Relaxed structures from a DFT study of Be on Ge's site in Ge (Fd-3m)

They can include metastable forms and reference structures, such as a clean host or a free molecule. Learned potentials proposed many of the starting structures, and made any amorphous part.

A periodic cell (BeGe53, charge -2), relaxed in r2SCAN:
54
Lattice="8.5147 -8.5147 0 8.5147 0 8.5147 0 -8.5147 8.5147" pbc="T T T"
Ge 7.905 -6.47 2
Ge 2.037 -0.615 2.001
Ge 4.967 -3.548 2.121
Ge 9.275 -10.615 3.52
Ge 6.418 -7.749 3.518
Ge 3.549 -4.965 3.565
Ge 7.809 -9.218 4.926
Ge 10.642 -6.388 4.929
Ge 4.957 -6.406 4.975
Ge 2.108 -3.558 4.976
Ge 7.822 -3.538 4.975
Ge 4.975 -0.692 4.974
Ge 9.251 -13.52 6.428
Ge 12.072 -10.653 6.389
Ge 6.393 -10.633 6.37
Ge 3.508 -7.776 6.427
Ge 9.226 -7.803 6.375
Ge 6.375 -4.957 6.39
Ge 7.797 -12.072 7.787
Ge 4.952 -9.232 7.789
Ge 10.645 -9.224 7.795
Ge 7.804 -6.385 7.795
Ge 13.498 -6.377 7.788
Ge 4.965 -3.549 7.835
Ge 10.653 -3.536 7.789
Ge 1.969 -6.543 7.928
Ge 7.961 -0.558 7.915
Ge 12.013 -13.529 9.174
Ge 9.223 -10.651 9.223
Ge 14.95 -10.595 9.169
Ge 6.376 -7.806 9.223
Ge 12.075 -7.802 9.222
Ge 9.227 -4.957 9.223
Be 9.217 -16.326 9.301
Ge 6.408 -13.498 9.255
Ge 3.528 -10.624 9.256
Ge 10.644 -12.085 10.633
Ge 7.805 -9.223 10.638
Ge 13.514 -9.218 10.63
Ge 4.94 -6.387 10.632
Ge 10.644 -6.386 10.637
Ge 7.809 -3.519 10.63
Ge 12.036 -16.367 12.035
Ge 9.18 -13.504 12.037
Ge 14.905 -13.481 12.038
Ge 12.065 -10.636 12.038
Ge 6.385 -10.643 12.077
Ge 9.225 -7.804 12.077
Ge 13.484 -12.06 13.455
Ge 10.653 -9.233 13.485
Ge 7.796 -6.376 13.485
Ge 14.939 -16.347 14.939
Ge 12.06 -13.486 14.885
Ge 9.201 -10.608 14.939

A periodic cell (BeGe127, charge -2), relaxed in r2SCAN with forces of up to 0.11 eV/Å left:
128
Lattice="11.353 -11.353 0 11.353 0 11.353 0 -11.353 11.353" pbc="T T T"
Ge 10.764 -9.343 2.016
Ge 2.008 -0.589 2.01
Ge 7.818 -6.397 2.118
Ge 4.954 -3.536 2.118
Ge 12.103 -13.445 3.508
Ge 9.26 -10.601 3.51
Ge 6.394 -7.801 3.553
Ge 3.55 -4.958 3.554
Ge 10.646 -12.061 4.937
Ge 13.48 -9.226 4.938
Ge 7.817 -9.237 4.959
Ge 4.965 -6.388 4.971
Ge 10.657 -6.397 4.96
Ge 2.115 -3.535 4.958
Ge 7.807 -3.546 4.971
Ge 4.953 -0.695 4.957
Ge 12.071 -16.32 6.387
Ge 9.233 -13.472 6.374
Ge 14.905 -13.486 6.38
Ge 6.384 -10.635 6.387
Ge 12.062 -10.643 6.369
Ge 3.548 -7.804 6.396
Ge 9.219 -7.799 6.381
Ge 6.385 -4.966 6.39
Ge 10.64 -14.903 7.801
Ge 7.804 -12.066 7.801
Ge 13.482 -12.062 7.796
Ge 4.954 -9.238 7.82
Ge 10.645 -9.225 7.797
Ge 16.325 -9.218 7.801
Ge 2.114 -6.4 7.82
Ge 7.806 -6.387 7.813
Ge 13.488 -6.382 7.801
Ge 4.966 -3.548 7.813
Ge 10.658 -3.535 7.82
Ge 7.819 -0.695 7.82
Ge 9.233 -16.329 9.23
Ge 14.9 -16.328 9.224
Ge 6.376 -13.472 9.23
Ge 12.066 -13.484 9.22
Ge 17.748 -13.483 9.223
Ge 9.22 -10.639 9.22
Ge 14.905 -10.645 9.219
Ge 6.376 -7.803 9.224
Ge 12.06 -7.799 9.22
Ge 9.223 -4.957 9.224
Ge 12.102 -19.199 9.265
Ge 3.507 -10.604 9.262
Ge 10.643 -17.769 10.646
Ge 7.8 -14.906 10.637
Ge 13.479 -14.91 10.647
Ge 4.937 -12.064 10.644
Ge 10.641 -12.065 10.641
Ge 16.33 -12.059 10.645
Ge 7.795 -9.227 10.647
Ge 13.486 -9.22 10.64
Ge 19.191 -9.224 10.645
Ge 10.646 -6.377 10.646
Ge 16.327 -6.381 10.637
Ge 13.483 -3.518 10.644
Ge 4.956 -6.397 10.658
Ge 7.817 -3.537 10.659
Ge 2.009 -9.348 10.769
Ge 10.767 -0.59 10.768
Ge 14.863 -19.194 12.022
Ge 20.614 -13.443 12.022
Be 12.059 -21.995 12.079
Ge 9.264 -19.196 12.108
Ge 6.385 -16.319 12.072
Ge 12.059 -16.336 12.063
Ge 17.739 -16.319 12.056
Ge 9.218 -13.486 12.063
Ge 14.904 -13.483 12.057
Ge 3.508 -13.442 12.105
Ge 6.367 -10.646 12.063
Ge 12.063 -10.64 12.062
Ge 17.756 -10.639 12.062
Ge 9.221 -7.802 12.058
Ge 14.906 -7.798 12.063
Ge 12.065 -4.949 12.062
Ge 13.481 -17.765 13.481
Ge 10.642 -14.909 13.482
Ge 16.324 -14.902 13.484
Ge 7.795 -12.065 13.482
Ge 13.486 -12.064 13.484
Ge 19.186 -12.06 13.48
Ge 4.94 -9.225 13.481
Ge 10.64 -9.221 13.486
Ge 16.33 -9.222 13.482
Ge 7.803 -6.383 13.485
Ge 13.483 -6.377 13.482
Ge 10.645 -3.521 13.48
Ge 14.862 -22.036 14.861
Ge 12.022 -19.191 14.864
Ge 17.73 -19.165 14.89
Ge 9.221 -16.327 14.907
Ge 14.893 -16.328 14.89
Ge 20.586 -16.31 14.89
Ge 6.376 -13.485 14.907
Ge 12.059 -13.483 14.903
Ge 17.749 -13.472 14.889
Ge 9.218 -10.647 14.904
Ge 14.905 -10.638 14.904
Ge 12.066 -7.8 14.904
Ge 16.319 -17.741 16.316
Ge 13.487 -14.905 16.321
Ge 19.161 -14.898 16.316
Ge 10.645 -12.061 16.33
Ge 16.326 -12.066 16.321
Ge 7.8 -9.221 16.322
Ge 13.48 -9.226 16.33
Ge 10.64 -6.381 16.322
Ge 17.739 -22.005 17.74
Ge 14.893 -19.166 17.727
Ge 20.585 -19.166 17.743
Ge 12.056 -16.317 17.74
Ge 17.74 -16.319 17.733
Ge 9.223 -13.482 17.75
Ge 14.894 -13.473 17.743
Ge 12.061 -10.643 17.758
Ge 19.16 -17.739 19.155
Ge 16.321 -14.9 19.155
Ge 13.484 -12.064 19.184
Ge 10.643 -9.222 19.186
Ge 20.619 -22.037 20.616
Ge 17.752 -19.165 20.583
Ge 14.894 -16.308 20.583
Ge 12.023 -13.44 20.615

A periodic cell (BeGe53, charge -2), relaxed in HSE06:
54
Lattice="8.5147 -8.5147 0 8.5147 0 8.5147 0 -8.5147 8.5147" pbc="T T T"
Ge 7.905 -6.47 2
Ge 2.037 -0.615 2.001
Ge 4.967 -3.548 2.121
Ge 9.275 -10.615 3.52
Ge 6.418 -7.749 3.518
Ge 3.549 -4.965 3.565
Ge 7.809 -9.218 4.926
Ge 10.642 -6.388 4.929
Ge 4.957 -6.406 4.975
Ge 2.108 -3.558 4.976
Ge 7.822 -3.538 4.975
Ge 4.975 -0.692 4.974
Ge 9.251 -13.52 6.428
Ge 12.072 -10.653 6.389
Ge 6.393 -10.633 6.37
Ge 3.508 -7.776 6.427
Ge 9.226 -7.803 6.375
Ge 6.375 -4.957 6.39
Ge 7.797 -12.072 7.787
Ge 4.952 -9.232 7.789
Ge 10.645 -9.224 7.795
Ge 7.804 -6.385 7.795
Ge 13.498 -6.377 7.788
Ge 4.965 -3.549 7.835
Ge 10.653 -3.536 7.789
Ge 1.969 -6.543 7.928
Ge 7.961 -0.558 7.915
Ge 12.013 -13.529 9.174
Ge 9.223 -10.651 9.223
Ge 14.95 -10.595 9.169
Ge 6.376 -7.806 9.223
Ge 12.075 -7.802 9.222
Ge 9.227 -4.957 9.223
Be 9.217 -16.326 9.301
Ge 6.408 -13.498 9.255
Ge 3.528 -10.624 9.256
Ge 10.644 -12.085 10.633
Ge 7.805 -9.223 10.638
Ge 13.514 -9.218 10.63
Ge 4.94 -6.387 10.632
Ge 10.644 -6.386 10.637
Ge 7.809 -3.519 10.63
Ge 12.036 -16.367 12.035
Ge 9.18 -13.504 12.037
Ge 14.905 -13.481 12.038
Ge 12.065 -10.636 12.038
Ge 6.385 -10.643 12.077
Ge 9.225 -7.804 12.077
Ge 13.484 -12.06 13.455
Ge 10.653 -9.233 13.485
Ge 7.796 -6.376 13.485
Ge 14.939 -16.347 14.939
Ge 12.06 -13.486 14.885
Ge 9.201 -10.608 14.939

A periodic cell (BeGe53, charge -1, net moment 1 μB), relaxed in HSE06:
54
Lattice="8.5147 -8.5147 0 8.5147 0 8.5147 0 -8.5147 8.5147" pbc="T T T"
Ge 7.906 -6.473 2.019
Ge 2.037 -0.613 2.018
Ge 4.967 -3.548 2.132
Ge 9.273 -10.618 3.515
Ge 6.414 -7.753 3.515
Ge 3.547 -4.967 3.557
Ge 7.81 -9.218 4.935
Ge 10.644 -6.386 4.939
Ge 4.956 -6.403 4.982
Ge 2.112 -3.558 4.983
Ge 7.819 -3.539 4.981
Ge 4.975 -0.695 4.981
Ge 9.251 -13.521 6.419
Ge 12.072 -10.654 6.385
Ge 6.392 -10.635 6.363
Ge 3.507 -7.776 6.419
Ge 9.226 -7.803 6.372
Ge 6.374 -4.957 6.385
Ge 7.8 -12.071 7.793
Ge 4.955 -9.229 7.793
Ge 10.646 -9.224 7.801
Ge 7.804 -6.384 7.801
Ge 13.497 -6.379 7.793
Ge 4.965 -3.55 7.84
Ge 10.65 -3.536 7.793
Ge 1.971 -6.541 7.939
Ge 7.957 -0.56 7.925
Ge 6.409 -13.5 9.241
Ge 12.015 -13.527 9.168
Ge 9.224 -10.65 9.218
Ge 3.527 -10.622 9.241
Ge 14.947 -10.598 9.163
Ge 6.375 -7.805 9.218
Ge 12.075 -7.802 9.217
Ge 9.226 -4.957 9.217
Be 9.216 -16.328 9.287
Ge 10.645 -12.084 10.637
Ge 7.805 -9.223 10.642
Ge 13.513 -9.219 10.634
Ge 4.941 -6.385 10.637
Ge 10.644 -6.386 10.641
Ge 7.809 -3.519 10.634
Ge 12.039 -16.364 12.032
Ge 9.183 -13.502 12.033
Ge 14.905 -13.48 12.031
Ge 12.066 -10.637 12.031
Ge 6.387 -10.642 12.07
Ge 9.225 -7.804 12.07
Ge 13.485 -12.059 13.459
Ge 10.654 -9.233 13.488
Ge 7.796 -6.375 13.488
Ge 14.939 -16.347 14.929
Ge 12.064 -13.482 14.879
Ge 9.199 -10.607 14.929

A periodic cell (BeGe53, charge -2), relaxed in DD-RSH-CAM:
54
Lattice="8.5147 -8.5147 0 8.5147 0 8.5147 0 -8.5147 8.5147" pbc="T T T"
Ge 7.905 -6.471 1.995
Ge 2.037 -0.615 1.995
Ge 4.967 -3.547 2.123
Ge 9.286 -10.614 3.519
Ge 6.419 -7.74 3.517
Ge 3.549 -4.965 3.569
Ge 7.811 -9.217 4.916
Ge 10.642 -6.388 4.921
Ge 4.955 -6.411 4.977
Ge 2.105 -3.56 4.978
Ge 7.826 -3.537 4.977
Ge 4.976 -0.687 4.976
Ge 9.259 -13.526 6.433
Ge 12.074 -10.656 6.387
Ge 6.397 -10.63 6.369
Ge 3.501 -7.767 6.433
Ge 9.225 -7.803 6.374
Ge 6.372 -4.955 6.387
Ge 7.797 -12.077 7.783
Ge 4.947 -9.232 7.782
Ge 10.648 -9.226 7.796
Ge 7.801 -6.383 7.797
Ge 13.504 -6.377 7.784
Ge 4.965 -3.549 7.836
Ge 10.653 -3.531 7.783
Ge 1.965 -6.546 7.936
Ge 7.963 -0.555 7.921
Ge 12.011 -13.532 9.164
Ge 9.224 -10.658 9.225
Ge 14.952 -10.594 9.159
Ge 6.368 -7.806 9.225
Ge 12.081 -7.802 9.224
Ge 9.226 -4.95 9.225
Be 9.216 -16.328 9.304
Ge 6.406 -13.497 9.258
Ge 3.529 -10.625 9.258
Ge 10.647 -12.095 10.633
Ge 7.805 -9.222 10.638
Ge 13.524 -9.22 10.63
Ge 4.93 -6.384 10.633
Ge 10.644 -6.386 10.638
Ge 7.807 -3.509 10.631
Ge 12.034 -16.376 12.034
Ge 9.17 -13.506 12.036
Ge 14.906 -13.482 12.034
Ge 12.064 -10.635 12.033
Ge 6.385 -10.644 12.082
Ge 9.225 -7.804 12.085
Ge 13.484 -12.059 13.454
Ge 10.659 -9.236 13.49
Ge 7.793 -6.371 13.489
Ge 14.945 -16.354 14.942
Ge 12.059 -13.488 14.885
Ge 9.192 -10.601 14.943

A periodic cell (BeGe53, charge -1, net moment 1 μB), relaxed in DD-RSH-CAM:
54
Lattice="8.5147 -8.5147 0 8.5147 0 8.5147 0 -8.5147 8.5147" pbc="T T T"
Ge 7.907 -6.473 2.015
Ge 2.036 -0.612 2.015
Ge 4.967 -3.548 2.133
Ge 9.276 -10.617 3.515
Ge 6.415 -7.75 3.514
Ge 3.547 -4.968 3.558
Ge 7.811 -9.218 4.932
Ge 10.643 -6.386 4.936
Ge 4.955 -6.405 4.983
Ge 2.11 -3.559 4.984
Ge 7.82 -3.538 4.982
Ge 4.975 -0.694 4.982
Ge 9.253 -13.523 6.423
Ge 12.073 -10.655 6.385
Ge 6.393 -10.634 6.361
Ge 3.504 -7.774 6.422
Ge 9.226 -7.803 6.371
Ge 6.373 -4.957 6.385
Ge 7.8 -12.071 7.792
Ge 4.954 -9.23 7.792
Ge 10.647 -9.224 7.801
Ge 7.803 -6.384 7.801
Ge 13.498 -6.378 7.792
Ge 4.964 -3.55 7.843
Ge 10.651 -3.536 7.792
Ge 1.965 -6.547 7.943
Ge 7.962 -0.556 7.928
Ge 6.409 -13.499 9.241
Ge 12.011 -13.531 9.164
Ge 9.225 -10.652 9.219
Ge 3.527 -10.623 9.241
Ge 14.95 -10.595 9.158
Ge 6.374 -7.805 9.219
Ge 12.076 -7.802 9.218
Ge 9.226 -4.956 9.218
Be 9.215 -16.328 9.293
Ge 10.646 -12.087 10.637
Ge 7.806 -9.222 10.641
Ge 13.517 -9.22 10.634
Ge 4.938 -6.385 10.637
Ge 10.644 -6.387 10.641
Ge 7.808 -3.516 10.634
Ge 12.039 -16.367 12.031
Ge 9.18 -13.502 12.032
Ge 14.905 -13.48 12.029
Ge 12.066 -10.636 12.029
Ge 6.387 -10.642 12.071
Ge 9.225 -7.804 12.072
Ge 13.485 -12.059 13.458
Ge 10.655 -9.234 13.489
Ge 7.795 -6.374 13.489
Ge 14.941 -16.349 14.931
Ge 12.063 -13.483 14.877
Ge 9.197 -10.604 14.932
